Relaxed structures: HfTi2CrC4

Films of HfTi2CrC4 with (010) faces were cut to different thicknesses. Each has the bulk's composition, and bare surfaces. Indices refer to the conventional cell of the ordered crystal (C2/m). On the hexagonal axes of the simpler crystal in which Cr and Hf aren't told apart, (010) is of the type {11-20}. The in-plane lattice was held at the bulk's, and all atoms relaxed.

The (010) surface of HfTi2CrC4 (C2/m), 4.6 Å film, spin-polarized, relaxed in r2SCAN:
24
Lattice="5.3197 -0.0094 0 -1.7017 10.0805 0 0 0 16.0709" pbc="T T F"
C 3.02 3.969 6.418
C 0.598 6.102 6.418
Hf 2.66 -0.005 6.506
C 4.497 1.291 6.542
C -0.879 8.78 6.542
Ti 0.734 2.483 6.612
Ti 2.884 7.588 6.612
Cr -0.851 5.04 6.832
Cr 0 0 8.035
C 1.732 1.257 8.035
Ti 3.545 2.523 8.035
C -0.005 3.741 8.035
Hf 1.809 5.036 8.035
C 3.623 6.33 8.035
Ti 0.073 7.549 8.035
C 1.886 8.814 8.035
Cr -0.851 5.04 9.239
C 4.497 1.291 9.528
Ti 0.734 2.483 9.459
Ti 2.884 7.588 9.459
C -0.879 8.78 9.528
Hf 2.66 -0.005 9.565
C 3.02 3.969 9.653
C 0.598 6.102 9.653

The (010) surface of HfTi2CrC4 (C2/m), 4.6 Å film, spin-polarized, relaxed in PBEsol:
24
Lattice="5.2652 0 0 -1.6667 9.9736 0 0 0 16.0709" pbc="T T F"
C 2.975 3.908 6.416
C 0.623 6.065 6.416
Hf 2.633 0 6.52
C 4.475 1.253 6.586
Ti 0.768 2.469 6.64
Ti 2.83 7.505 6.64
C -0.877 8.72 6.586
Cr -0.833 4.987 6.82
Cr 0 0 8.035
C 1.717 1.242 8.035
Ti 3.504 2.498 8.035
C -0.012 3.712 8.035
Hf 1.799 4.987 8.035
C 3.611 6.262 8.035
Ti 0.094 7.476 8.035
C 1.881 8.732 8.035
Cr -0.833 4.987 9.251
Ti 0.768 2.469 9.431
Ti 2.83 7.505 9.431
C 4.475 1.253 9.485
C -0.877 8.72 9.485
Hf 2.633 0 9.551
C 2.975 3.908 9.654
C 0.623 6.065 9.654

The (010) surface of HfTi2CrC4 (C2/m), 6.1 Å film, spin-polarized, relaxed in r2SCAN:
32
Lattice="5.3197 -0.0094 0 -1.7017 10.0805 0 0 0 17.6063" pbc="T T F"
Hf 2.66 -0.005 6.422
C 4.508 1.308 6.512
C 3.028 3.995 6.513
C 0.59 6.076 6.513
C -0.889 8.763 6.512
Ti 0.77 2.519 6.64
Ti 2.848 7.552 6.64
Cr -0.851 5.04 7.013
Cr 0 0 7.874
C 1.758 1.275 7.871
Ti 3.569 2.507 7.943
Ti 0.049 7.564 7.943
C 1.86 8.796 7.871
Hf 1.809 5.036 8.041
C 0.009 3.732 8.093
C 3.61 6.339 8.093
C 4.46 1.298 9.513
C -0.842 8.773 9.513
Hf 2.66 -0.005 9.565
Ti 0.9 2.524 9.664
C 2.711 3.756 9.735
Cr -0.851 5.04 9.733
C 0.907 6.316 9.735
Ti 2.718 7.548 9.664
Cr 0 0 10.593
Ti 3.699 2.512 10.966
Ti -0.081 7.559 10.966
C 1.441 1.036 11.093
C -0.039 3.723 11.094
C 3.657 6.349 11.094
C 2.177 9.035 11.093
Hf 1.809 5.036 11.184

The (010) surface of HfTi2CrC4 (C2/m), 6.1 Å film, spin-polarized, relaxed in PBEsol:
32
Lattice="5.2652 0 0 -1.6667 9.9736 0 0 0 17.6063" pbc="T T F"
Hf 2.633 0 6.436
C 2.998 3.948 6.515
C 0.601 6.026 6.515
C 4.485 1.261 6.564
C -0.887 8.713 6.564
Ti 0.793 2.51 6.66
Ti 2.805 7.463 6.66
Cr -0.833 4.987 7.037
Cr 0 0 7.838
C 1.728 1.267 7.9
C 1.871 8.706 7.9
Ti 3.528 2.492 7.975
Ti 0.071 7.482 7.975
C 0.014 3.691 8.108
Hf 1.799 4.987 8.065
C 3.585 6.282 8.108
Hf 2.633 0 9.542
C 4.418 1.296 9.499
C -0.82 8.678 9.499
Ti 0.904 2.495 9.631
Ti 2.694 7.479 9.631
C 2.704 3.719 9.706
C 0.895 6.254 9.706
Cr -0.833 4.987 9.769
Cr 0 0 10.569
Ti 3.639 2.477 10.947
Ti -0.04 7.497 10.947
C -0.053 3.726 11.042
C 3.652 6.248 11.042
C 1.434 1.039 11.091
C 2.165 8.935 11.091
Hf 1.799 4.987 11.17

The (010) surface of HfTi2CrC4 (C2/m), 7.7 Å film, spin-polarized, relaxed in r2SCAN:
40
Lattice="5.3197 -0.0094 0 -1.7017 10.0805 0 0 0 19.1418" pbc="T T F"
C 3.072 3.989 6.427
C 0.546 6.082 6.427
Hf 2.66 -0.005 6.456
C 4.482 1.311 6.506
C -0.863 8.76 6.506
Ti 0.692 2.5 6.617
Ti 2.926 7.571 6.617
Cr -0.851 5.04 6.947
C 1.733 1.276 7.909
C 1.885 8.796 7.909
Cr 0 0 8.016
Ti 3.545 2.496 8.028
Hf 1.809 5.036 7.972
Ti 0.073 7.576 8.028
C -0.024 3.759 8.084
C 3.642 6.312 8.084
Hf 2.66 -0.005 9.571
C 4.481 1.249 9.571
Ti 0.877 2.516 9.571
C 2.685 3.738 9.571
Cr -0.851 5.04 9.571
C 0.933 6.334 9.571
Ti 2.741 7.555 9.571
C -0.863 8.823 9.571
Cr 0 0 11.126
Ti 3.545 2.496 11.113
C -0.024 3.759 11.058
C 3.642 6.312 11.058
Ti 0.073 7.576 11.113
C 1.733 1.276 11.233
Hf 1.809 5.036 11.17
C 1.885 8.796 11.233
Cr -0.851 5.04 12.195
Ti 0.692 2.5 12.525
Ti 2.926 7.571 12.525
C 4.482 1.311 12.636
C -0.863 8.76 12.636
Hf 2.66 -0.005 12.685
C 3.072 3.989 12.715
C 0.546 6.082 12.715

The (010) surface of HfTi2CrC4 (C2/m), 7.7 Å film, spin-polarized, relaxed in PBEsol:
40
Lattice="5.2652 0 0 -1.6667 9.9736 0 0 0 19.1418" pbc="T T F"
C 3.008 3.916 6.447
C 0.59 6.057 6.447
Hf 2.633 0 6.485
C 4.486 1.249 6.6
C -0.888 8.724 6.6
Ti 0.762 2.515 6.669
Ti 2.836 7.459 6.669
Cr -0.833 4.987 6.945
Cr 0 0 7.845
C 1.714 1.264 7.932
C 1.884 8.71 7.932
Ti 3.515 2.484 8.05
Hf 1.799 4.987 8.001
Ti 0.083 7.49 8.05
C -0.021 3.731 8.1
C 3.62 6.243 8.1
Hf 2.633 0 9.571
C 4.444 1.252 9.571
Ti 0.876 2.46 9.571
C 2.707 3.716 9.571
Cr -0.833 4.987 9.571
C 0.891 6.258 9.571
Ti 2.723 7.514 9.571
C -0.845 8.722 9.571
C -0.021 3.731 11.042
C 3.62 6.243 11.042
Ti 3.515 2.484 11.092
Hf 1.799 4.987 11.141
Ti 0.083 7.49 11.092
C 1.714 1.264 11.209
C 1.884 8.71 11.209
Cr 0 0 11.297
Cr -0.833 4.987 12.197
C 4.486 1.249 12.542
Ti 0.762 2.515 12.473
Ti 2.836 7.459 12.473
C -0.888 8.724 12.542
Hf 2.633 0 12.657
C 3.008 3.916 12.695
C 0.59 6.057 12.695
